Relaxed structures: Sc2InGaO6

In Sc2InGaO6, every Sc atom was replaced by Al, Y or Bi. Each began in the structure of Sc2InGaO6, and the atoms and the lattice relaxed within its symmetry.

Sc2InGaO6 (P-6m2), unstable to distortion according to a learned potential, relaxed in PBEsol (Quantum ESPRESSO):
{"group": "P-6m2", "cell": {"a": 3.407, "c": 11.843}, "sites": [["Ga", "1a", 0, 0, 0], ["In", "1d", "1/3", "2/3", 0.5], ["O", "1e", "2/3", "1/3", 0], ["O", "1f", "2/3", "1/3", 0.5], ["O", "2g", 0, 0, 0.1607], ["O", "2h", "1/3", "2/3", 0.3165], ["Sc", "2i", "2/3", "1/3", 0.2366]]}
